Relaxed structures: Hf3S4Te2

In Hf3S4Te2, one Hf atom in 12 (site 2 of 3) was replaced by Zr, Nb or Ta. All runs used one cell of 36 atoms, in which the atoms and the lattice relaxed.

Hf3S4Te2 (P3m1), relaxed in r2SCAN+D3(BJ):
{"group": "P3m1", "cell": {"a": 3.73, "c": 18.677}, "sites": [["Hf", "1b", "1/3", "2/3", 0.0197], ["Hf", "1b", "1/3", "2/3", 0.326], ["Hf", "1b", "1/3", "2/3", 0.6749], ["S", "1a", 0, 0, 0.2515], ["S", "1c", "2/3", "1/3", 0.0901], ["S", "1c", "2/3", "1/3", 0.4008], ["S", "1c", "2/3", "1/3", 0.7458], ["Te", "1a", 0, 0, 0.5732], ["Te", "1a", 0, 0, 0.9179]]}

Hf3S4Te2 (P3m1), relaxed in rVV10:
{"group": "P3m1", "cell": {"a": 3.769, "c": 18.624}, "sites": [["Hf", "1b", "1/3", "2/3", 0.0207], ["Hf", "1b", "1/3", "2/3", 0.3258], ["Hf", "1b", "1/3", "2/3", 0.6751], ["S", "1a", 0, 0, 0.2501], ["S", "1c", "2/3", "1/3", 0.0919], ["S", "1c", "2/3", "1/3", 0.4019], ["S", "1c", "2/3", "1/3", 0.747], ["Te", "1a", 0, 0, 0.571], ["Te", "1a", 0, 0, 0.9164]]}

Hf3S4Te2 (P3m1), relaxed in r2SCAN+D3(BJ)-ATM:
{"group": "P3m1", "cell": {"a": 3.734, "c": 18.811}, "sites": [["Hf", "1b", "1/3", "2/3", 0.3251], ["Hf", "1b", "1/3", "2/3", 0.674], ["Hf", "1b", "1/3", "2/3", 0.9803], ["S", "1a", 0, 0, 0.7479], ["S", "1c", "2/3", "1/3", 0.2549], ["S", "1c", "2/3", "1/3", 0.5998], ["S", "1c", "2/3", "1/3", 0.9105], ["Te", "1a", 0, 0, 0.0814], ["Te", "1a", 0, 0, 0.4261]]}

Hf3S4Te2 (P3m1), relaxed in HSE06+D3(BJ):
{"group": "P3m1", "cell": {"a": 3.687, "c": 17.95}, "sites": [["Hf", "1b", "1/3", "2/3", 0.325], ["Hf", "1b", "1/3", "2/3", 0.673], ["Hf", "1b", "1/3", "2/3", 0.9814], ["S", "1a", 0, 0, 0.7511], ["S", "1c", "2/3", "1/3", 0.2502], ["S", "1c", "2/3", "1/3", 0.5946], ["S", "1c", "2/3", "1/3", 0.9071], ["Te", "1a", 0, 0, 0.0871], ["Te", "1a", 0, 0, 0.4305]]}

Zr substituting for Hf (site 2 of 3) in Hf3S4Te2 (P3m1), 1 in 12, relaxed in r2SCAN+D3(BJ):
{"group": "P3m1", "cell": {"a": 7.469, "c": 18.649}, "sites": [["Hf", "1a", 0, 0, 0.0198], ["Hf", "1a", 0, 0, 0.6748], ["Hf", "3d", 0, 0.5, 0.6748], ["Hf", "3d", 0, 0.5, 0.0198], ["Hf", "3d", 0.5, 0, 0.3262], ["S", "1b", "1/3", "2/3", 0.2515], ["S", "1c", "2/3", "1/3", 0.0901], ["S", "1c", "2/3", "1/3", 0.401], ["S", "1c", "2/3", "1/3", 0.7456], ["S", "3d", 0.1667, 0.3333, 0.0901], ["S", "3d", 0.1667, 0.3333, 0.7456], ["S", "3d", 0.1682, 0.3363, 0.4013], ["S", "3d", 0.3363, 0.1682, 0.2513], ["Te", "1b", "1/3", "2/3", 0.5731], ["Te", "1b", "1/3", "2/3", 0.9178], ["Te", "3d", 0.3333, 0.1667, 0.5731], ["Te", "3d", 0.3333, 0.1667, 0.9178], ["Zr", "1a", 0, 0, 0.3262]]}

Zr substituting for Hf (site 2 of 3) in Hf3S4Te2 (P3m1), 1 in 12, relaxed in rVV10:
{"group": "P3m1", "cell": {"a": 7.545, "c": 18.611}, "sites": [["Hf", "1a", 0, 0, 0.0207], ["Hf", "1a", 0, 0, 0.675], ["Hf", "3d", 0, 0.5, 0.675], ["Hf", "3d", 0, 0.5, 0.0207], ["Hf", "3d", 0.5, 0, 0.3259], ["S", "1b", "1/3", "2/3", 0.2502], ["S", "1c", "2/3", "1/3", 0.0918], ["S", "1c", "2/3", "1/3", 0.4021], ["S", "1c", "2/3", "1/3", 0.7468], ["S", "3d", 0.1667, 0.3333, 0.0919], ["S", "3d", 0.1667, 0.3333, 0.7468], ["S", "3d", 0.168, 0.336, 0.4024], ["S", "3d", 0.336, 0.168, 0.2499], ["Te", "1b", "1/3", "2/3", 0.5709], ["Te", "1b", "1/3", "2/3", 0.9164], ["Te", "3d", 0.3333, 0.1667, 0.5709], ["Te", "3d", 0.3333, 0.1667, 0.9164], ["Zr", "1a", 0, 0, 0.326]]}

Zr substituting for Hf (site 2 of 3) in Hf3S4Te2 (P3m1), 1 in 12, relaxed in r2SCAN+D3(BJ)-ATM:
{"group": "P3m1", "cell": {"a": 7.476, "c": 18.789}, "sites": [["Hf", "1a", 0, 0, 0.0197], ["Hf", "1a", 0, 0, 0.6748], ["Hf", "3d", 0, 0.5, 0.6748], ["Hf", "3d", 0, 0.5, 0.0197], ["Hf", "3d", 0.5, 0, 0.3262], ["S", "1b", "1/3", "2/3", 0.2521], ["S", "1c", "2/3", "1/3", 0.0895], ["S", "1c", "2/3", "1/3", 0.4005], ["S", "1c", "2/3", "1/3", 0.745], ["S", "3d", 0.1667, 0.3333, 0.0895], ["S", "3d", 0.1667, 0.3333, 0.745], ["S", "3d", 0.1682, 0.3364, 0.4007], ["S", "3d", 0.3364, 0.1682, 0.2518], ["Te", "1b", "1/3", "2/3", 0.5737], ["Te", "1b", "1/3", "2/3", 0.9185], ["Te", "3d", 0.3333, 0.1667, 0.5737], ["Te", "3d", 0.3333, "1/6", 0.9185], ["Zr", "1a", 0, 0, 0.3262]]}

Zr substituting for Hf (site 2 of 3) in Hf3S4Te2 (P3m1), 1 in 12, relaxed in HSE06+D3(BJ):
{"group": "P3m1", "cell": {"a": 7.379, "c": 17.936}, "sites": [["Hf", "1a", 0, 0, 0.0187], ["Hf", "1a", 0, 0, 0.6749], ["Hf", "3d", 0, 0.5, 0.0187], ["Hf", "3d", 0.5, 0, 0.6749], ["Hf", "3d", 0.5, 0, 0.327], ["S", "1b", "1/3", "2/3", 0.2489], ["S", "1c", "2/3", "1/3", 0.0929], ["S", "1c", "2/3", "1/3", 0.4056], ["S", "1c", "2/3", "1/3", 0.7497], ["S", "3d", 0.1667, 0.3333, 0.093], ["S", "3d", 0.1667, 0.3334, 0.7497], ["S", "3d", 0.1677, 0.3354, 0.4058], ["S", "3d", 0.3353, 0.1677, 0.2487], ["Te", "1b", "1/3", "2/3", 0.5693], ["Te", "1b", "1/3", "2/3", 0.9129], ["Te", "3d", 0.3333, 0.1666, 0.5693], ["Te", "3d", 0.3333, 0.1667, 0.9129], ["Zr", "1a", 0, 0, 0.3272]]}

Nb substituting for Hf (site 2 of 3) in Hf3S4Te2 (P3m1), 1 in 12, relaxed in r2SCAN+D3(BJ):
{"group": "P3m1", "cell": {"a": 7.427, "c": 18.616}, "sites": [["Hf", "1a", 0, 0, 0.0204], ["Hf", "1a", 0, 0, 0.6741], ["Hf", "3d", 0.5, 0, 0.0204], ["Hf", "3d", 0.5, 0, 0.6739], ["Hf", "3d", 0.5001, 0.0002, 0.3262], ["Nb", "1a", 0, 0, 0.3268], ["S", "1b", "1/3", "2/3", 0.2512], ["S", "1c", "2/3", "1/3", 0.0914], ["S", "1c", "2/3", "1/3", 0.4017], ["S", "1c", "2/3", "1/3", 0.7454], ["S", "3d", 0.1642, 0.3284, 0.4014], ["S", "3d", 0.1666, 0.3333, 0.0912], ["S", "3d", 0.1668, 0.3335, 0.7455], ["S", "3d", 0.3282, 0.1641, 0.2516], ["Te", "1b", "1/3", "2/3", 0.5715], ["Te", "1b", "1/3", "2/3", 0.9179], ["Te", "3d", 0.3331, 0.1665, 0.5717], ["Te", "3d", 0.3334, 0.1667, 0.9178]]}

Nb substituting for Hf (site 2 of 3) in Hf3S4Te2 (P3m1), 1 in 12, relaxed in rVV10:
{"group": "P3m1", "cell": {"a": 7.499, "c": 18.608}, "sites": [["Hf", "1a", 0, 0, 0.0213], ["Hf", "1a", 0, 0, 0.6745], ["Hf", "3d", 0.5, 0, 0.0213], ["Hf", "3d", 0.5, 0, 0.6743], ["Hf", "3d", 0.5002, 0.0003, 0.3259], ["Nb", "1a", 0, 0, 0.3267], ["S", "1b", "1/3", "2/3", 0.2498], ["S", "1c", "2/3", "1/3", 0.0931], ["S", "1c", "2/3", "1/3", 0.4027], ["S", "1c", "2/3", "1/3", 0.7468], ["S", "3d", 0.1643, 0.3285, 0.4024], ["S", "3d", 0.1666, 0.3333, 0.0929], ["S", "3d", 0.1668, 0.3336, 0.7468], ["S", "3d", 0.3282, 0.1641, 0.2502], ["Te", "1b", "1/3", "2/3", 0.5695], ["Te", "1b", "1/3", "2/3", 0.9164], ["Te", "3d", 0.333, 0.1665, 0.5697], ["Te", "3d", 0.3334, 0.1667, 0.9163]]}

Nb substituting for Hf (site 2 of 3) in Hf3S4Te2 (P3m1), 1 in 12, relaxed in r2SCAN+D3(BJ)-ATM:
{"group": "P3m1", "cell": {"a": 7.434, "c": 18.764}, "sites": [["Hf", "1a", 0, 0, 0.0204], ["Hf", "1a", 0, 0, 0.674], ["Hf", "3d", 0.5, 0, 0.0204], ["Hf", "3d", 0.5, 0, 0.6739], ["Hf", "3d", 0.5001, 0.0002, 0.3263], ["Nb", "1a", 0, 0, 0.3268], ["S", "1b", "1/3", "2/3", 0.2519], ["S", "1c", "2/3", "1/3", 0.0907], ["S", "1c", "2/3", "1/3", 0.4011], ["S", "1c", "2/3", "1/3", 0.7447], ["S", "3d", 0.1642, 0.3285, 0.4008], ["S", "3d", 0.1666, 0.3333, 0.0906], ["S", "3d", 0.1667, 0.3335, 0.7448], ["S", "3d", 0.3282, 0.1641, 0.2523], ["Te", "1b", "1/3", "2/3", 0.5723], ["Te", "1b", "1/3", "2/3", 0.9186], ["Te", "3d", 0.3331, 0.1666, 0.5724], ["Te", "3d", 0.3334, 0.1667, 0.9186]]}

Nb substituting for Hf (site 2 of 3) in Hf3S4Te2 (P3m1), 1 in 12, relaxed in HSE06+D3(BJ):
{"group": "P3m1", "cell": {"a": 7.327, "c": 17.912}, "sites": [["Hf", "1a", 0, 0, 0.0193], ["Hf", "1a", 0, 0, 0.6742], ["Hf", "3d", 0.5, 0, 0.6738], ["Hf", "3d", 0.5, 0.0001, 0.0195], ["Hf", "3d", 0.5002, 0.0003, 0.3271], ["Nb", "1a", 0, 0, 0.328], ["S", "1b", "1/3", "2/3", 0.2486], ["S", "1c", "2/3", "1/3", 0.0945], ["S", "1c", "2/3", "1/3", 0.4063], ["S", "1c", "2/3", "1/3", 0.7494], ["S", "3d", 0.1635, 0.3269, 0.4061], ["S", "3d", 0.1666, 0.3332, 0.0942], ["S", "3d", 0.1668, 0.3337, 0.7495], ["S", "3d", 0.3265, 0.1632, 0.2491], ["Te", "1b", "1/3", "2/3", 0.5674], ["Te", "1b", "1/3", "2/3", 0.9129], ["Te", "3d", 0.3329, 0.1664, 0.5677], ["Te", "3d", 0.3335, 0.1667, 0.9128]]}

Ta substituting for Hf (site 2 of 3) in Hf3S4Te2 (P3m1), 1 in 12, relaxed in r2SCAN+D3(BJ):
{"group": "P3m1", "cell": {"a": 7.416, "c": 18.65}, "sites": [["Hf", "1a", 0, 0, 0.0201], ["Hf", "1a", 0, 0, 0.6744], ["Hf", "3d", 0.5, 0, 0.0202], ["Hf", "3d", 0.5, 0, 0.6742], ["Hf", "3d", 0.5001, 0.0001, 0.3261], ["S", "1b", "1/3", "2/3", 0.2511], ["S", "1c", "2/3", "1/3", 0.0914], ["S", "1c", "2/3", "1/3", 0.4015], ["S", "1c", "2/3", "1/3", 0.7458], ["S", "3d", 0.1625, 0.325, 0.4011], ["S", "3d", 0.1666, 0.3333, 0.0911], ["S", "3d", 0.1668, 0.3335, 0.7458], ["S", "3d", 0.3249, 0.1625, 0.2516], ["Ta", "1a", 0, 0, 0.3264], ["Te", "1b", "1/3", "2/3", 0.5719], ["Te", "1b", "1/3", "2/3", 0.9178], ["Te", "3d", 0.3331, 0.1666, 0.5721], ["Te", "3d", 0.3334, 0.1667, 0.9177]]}

Ta substituting for Hf (site 2 of 3) in Hf3S4Te2 (P3m1), 1 in 12, relaxed in rVV10:
{"group": "P3m1", "cell": {"a": 7.49, "c": 18.638}, "sites": [["Hf", "1a", 0, 0, 0.021], ["Hf", "1a", 0, 0, 0.6747], ["Hf", "3d", 0.5, 0, 0.0211], ["Hf", "3d", 0.5, 0.0001, 0.6745], ["Hf", "3d", 0.5001, 0.0002, 0.3258], ["S", "1b", "1/3", "2/3", 0.2497], ["S", "1c", "2/3", "1/3", 0.0931], ["S", "1c", "2/3", "1/3", 0.4024], ["S", "1c", "2/3", "1/3", 0.747], ["S", "3d", 0.1626, 0.3253, 0.4021], ["S", "3d", 0.1666, 0.3332, 0.0929], ["S", "3d", 0.1668, 0.3336, 0.7471], ["S", "3d", 0.3252, 0.1626, 0.2501], ["Ta", "1a", 0, 0, 0.3262], ["Te", "1b", "1/3", "2/3", 0.5698], ["Te", "1b", "1/3", "2/3", 0.9163], ["Te", "3d", 0.3331, 0.1665, 0.57], ["Te", "3d", 0.3334, 0.1667, 0.9163]]}

Ta substituting for Hf (site 2 of 3) in Hf3S4Te2 (P3m1), 1 in 12, relaxed in r2SCAN+D3(BJ)-ATM:
{"group": "P3m1", "cell": {"a": 7.423, "c": 18.799}, "sites": [["Hf", "1a", 0, 0, 0.0201], ["Hf", "1a", 0, 0, 0.6743], ["Hf", "3d", 0.5, 0, 0.0201], ["Hf", "3d", 0.5, 0.0001, 0.6742], ["Hf", "3d", 0.5, 0.0001, 0.3261], ["S", "1b", "1/3", "2/3", 0.2517], ["S", "1c", "2/3", "1/3", 0.0907], ["S", "1c", "2/3", "1/3", 0.4008], ["S", "1c", "2/3", "1/3", 0.7451], ["S", "3d", 0.1625, 0.325, 0.4005], ["S", "3d", 0.1666, 0.3333, 0.0905], ["S", "3d", 0.1668, 0.3335, 0.7451], ["S", "3d", 0.325, 0.1625, 0.2522], ["Ta", "1a", 0, 0, 0.3264], ["Te", "1b", "1/3", "2/3", 0.5726], ["Te", "1b", "1/3", "2/3", 0.9185], ["Te", "3d", 0.3331, 0.1666, 0.5728], ["Te", "3d", 0.3334, 0.1667, 0.9184]]}

Ta substituting for Hf (site 2 of 3) in Hf3S4Te2 (P3m1), 1 in 12, relaxed in HSE06+D3(BJ):
{"group": "P3m1", "cell": {"a": 7.319, "c": 17.939}, "sites": [["Hf", "1a", 0, 0, 0.0191], ["Hf", "1a", 0, 0, 0.6744], ["Hf", "3d", 0.5, 0, 0.6741], ["Hf", "3d", 0.5, 0, 0.0192], ["Hf", "3d", 0.5001, 0.0001, 0.327], ["S", "1b", "1/3", "2/3", 0.2483], ["S", "1c", "2/3", "1/3", 0.0945], ["S", "1c", "2/3", "1/3", 0.4063], ["S", "1c", "2/3", "1/3", 0.7497], ["S", "3d", 0.1621, 0.3243, 0.4058], ["S", "3d", 0.1666, 0.3332, 0.0941], ["S", "3d", 0.1669, 0.3337, 0.7499], ["S", "3d", 0.3242, 0.1621, 0.2489], ["Ta", "1a", 0, 0, 0.3274], ["Te", "1b", "1/3", "2/3", 0.5677], ["Te", "1b", "1/3", "2/3", 0.9128], ["Te", "3d", 0.3329, 0.1665, 0.5681], ["Te", "3d", 0.3335, 0.1668, 0.9127]]}
